Relaxed structures: Ba2ZrTiO6

One point defect at a time was put into Ba2ZrTiO6: O vacancy (next to 1 Ti and 1 Zr); Ba vacancy; Zr interstitial. The perfect cell has 30 atoms. Its lattice was held, and the atoms relaxed.

Ba2ZrTiO6 (P4mm), relaxed in r2SCAN:
{"group": "P4mm", "cell": {"a": 5.764, "c": 4.2}, "sites": [["Ba", "2c", 0, 0.5, 0.006], ["O", "1a", 0, 0, 0.9637], ["O", "1b", 0.5, 0.5, 0.9916], ["O", "4d", 0.2418, 0.2418, 0.4858], ["Ti", "1a", 0, 0, 0.5352], ["Zr", "1b", 0.5, 0.5, 0.4964]]}

A neutral O vacancy (next to 1 Ti and 1 Zr) in Ba2ZrTiO6 (P4mm), 30-atom cell, spin-polarized, relaxed in r2SCAN:
29
Lattice="4.1998 5.7643 0.0086 4.2117 0 -5.7556 -4.188 5.7643 -5.7729" pbc="T T T"
Ba 0.027 5.77 -11.521
O 2.085 10.076 -9.986
O 4.041 5.824 -8.665
Ti -1.94 5.753 -8.606
O -0.072 5.772 -8.621
Ba 4.242 8.649 -8.587
Ba 0.021 8.672 -8.619
Ti 2.208 5.679 -8.523
O 2.053 7.199 -7.28
O 2.095 4.347 -7.192
O -2.12 7.142 -7.165
O 6.265 7.166 -7.202
O 2.073 10.128 -7.208
Zr 6.291 2.971 -5.807
Zr 2.091 2.844 -5.689
O 4.205 2.823 -5.663
Ba 0.037 5.747 -5.734
Ba 4.215 5.779 -5.703
O -0.043 8.61 -5.694
O 4.178 8.64 -5.716
Zr 2.084 8.663 -5.743
O -2.153 4.435 -4.288
O 2.086 7.182 -4.262
O 2.059 1.38 -4.225
O 2.059 4.366 -4.246
Ba 0.01 2.863 -2.863
Ti 2.225 5.804 -2.884
O 4.07 5.761 -2.838
O 2.015 4.372 -1.452

A neutral O vacancy (next to 1 Ti and 1 Zr) in Ba2ZrTiO6 (P4mm), 30-atom cell, spin-polarized, relaxed in PBEsol (doubtful: it relaxed to a cell whose proportions differ from the given one's by over 8%):
29
Lattice="4.1679 5.7304 0.0086 4.1797 0 -5.7218 -4.1561 5.7304 -5.7389" pbc="T T T"
O 2.064 10.015 -9.922
Ti -1.931 5.719 -8.555
O -0.057 5.741 -8.574
O 4.023 5.798 -8.622
Ti 2.19 5.648 -8.476
Ba 4.212 8.602 -8.535
O 2.089 4.324 -7.152
O 6.213 7.121 -7.161
O 2.033 7.163 -7.246
O 2.058 10.07 -7.167
O -2.11 7.095 -7.122
Zr 6.242 2.95 -5.769
Ba 4.18 0.004 -5.717
Zr 2.076 2.828 -5.656
Ba 0.038 5.711 -5.704
Ba 4.186 5.745 -5.664
O -0.044 8.551 -5.653
Zr 2.067 8.612 -5.71
O 4.148 8.592 -5.686
O 4.173 2.795 -5.619
O -2.141 4.418 -4.269
O 2.037 1.37 -4.198
O 2.039 4.341 -4.219
O 2.078 7.139 -4.236
Ti 2.201 5.769 -2.866
Ba 0.012 2.841 -2.847
Ba 4.174 2.893 -2.828
O 4.051 5.724 -2.817
O 1.989 4.347 -1.445

A neutral Ba vacancy in Ba2ZrTiO6 (P4mm), 30-atom cell, spin-polarized, relaxed in r2SCAN:
29
Lattice="4.1998 5.7643 0.0086 4.2117 0 -5.7556 -4.188 5.7643 -5.7729" pbc="T T T"
Ba 0.035 5.778 -11.512
O 2.031 7.19 -9.956
O -0.138 5.758 -8.69
Ti -1.905 5.755 -8.579
Ti 2.317 5.762 -8.648
O 4.108 5.772 -8.553
Ba 0.021 8.6 -8.594
Ba 4.238 8.666 -8.602
O 2.132 4.348 -7.259
O 2.02 10.09 -7.275
O 2.118 7.18 -7.249
O 6.254 7.169 -7.196
O 4.17 2.869 -5.716
Zr 2.045 2.952 -5.725
Ba 4.209 5.751 -5.701
Zr -2.072 8.591 -5.736
Zr 2.086 8.634 -5.731
O 4.172 8.551 -5.722
O -0.022 8.757 -5.731
O 2.048 1.374 -4.261
O 2.105 4.326 -4.175
O -2.166 4.35 -4.215
O 6.232 4.363 -4.232
O 2.097 7.202 -4.188
Ba 0.016 2.908 -2.868
Ti 2.206 5.773 -2.864
O 4.015 5.765 -2.824
O 1.998 1.427 -1.509
O 2.027 4.385 -1.415

A neutral Ba vacancy in Ba2ZrTiO6 (P4mm), 30-atom cell, spin-polarized, relaxed in PBEsol (doubtful: it relaxed to a cell whose proportions differ from the given one's by over 8%):
29
Lattice="4.1679 5.7304 0.0086 4.1797 0 -5.7218 -4.1561 5.7304 -5.7389" pbc="T T T"
Ba 0.036 5.74 -11.441
O 2.004 7.143 -9.903
O -0.124 5.721 -8.639
Ti 2.288 5.731 -8.589
Ba 4.206 8.614 -8.551
Ti -1.904 5.719 -8.534
O 4.091 5.74 -8.502
Ba 0.024 8.55 -8.544
O 2.118 4.317 -7.219
O 2.103 7.14 -7.21
O 1.999 10.035 -7.227
O 6.21 7.122 -7.147
Zr 2.035 2.931 -5.692
O 4.139 2.853 -5.682
Ba 4.184 5.721 -5.668
Zr -2.062 8.545 -5.702
O 4.141 8.497 -5.688
Zr 2.069 8.581 -5.701
O -0.022 8.707 -5.696
O 2.033 1.369 -4.235
O -2.153 4.323 -4.192
O 6.178 4.337 -4.211
O 2.081 7.161 -4.16
O 2.092 4.302 -4.149
Ba 0.016 2.894 -2.852
Ti 2.186 5.743 -2.842
O 4.007 5.731 -2.807
O 1.976 1.42 -1.502
O 2.007 4.357 -1.409

A neutral Zr interstitial in Ba2ZrTiO6 (P4mm), 30-atom cell, spin-polarized, relaxed in r2SCAN:
31
Lattice="4.1998 5.7643 0.0086 4.2117 0 -5.7556 -4.188 5.7643 -5.7729" pbc="T T T"
Ba 0.017 5.759 -11.479
O 2.094 7.032 -10.116
Ti -1.992 5.735 -8.615
O -0.157 5.79 -8.612
Ti 2.362 5.792 -8.61
O 4.179 5.844 -8.604
Zr 2.094 8.643 -8.61
Ba 4.748 8.699 -8.614
O 2.181 4.335 -7.218
O 6.343 7.148 -7.19
O 2.073 7.035 -7.107
O 2.044 10.249 -7.095
Ba 0.022 5.767 -5.754
O 4.197 8.655 -5.825
Zr 2.086 2.886 -5.723
Zr 6.254 2.875 -5.718
Ba 4.219 5.768 -5.713
O -0.022 8.645 -5.727
Zr 2.112 8.648 -5.731
O 4.158 2.87 -5.624
O 1.991 4.379 -4.255
O 6.25 4.483 -4.347
O 1.968 1.439 -4.24
O -2.02 4.323 -4.214
O 2.142 7.161 -4.217
Ba 0.003 2.874 -2.85
Ba 3.629 2.854 -2.826
O 4.044 5.663 -2.838
Ti 2.223 5.769 -2.841
O 1.953 1.448 -1.484
O 1.977 4.361 -1.475
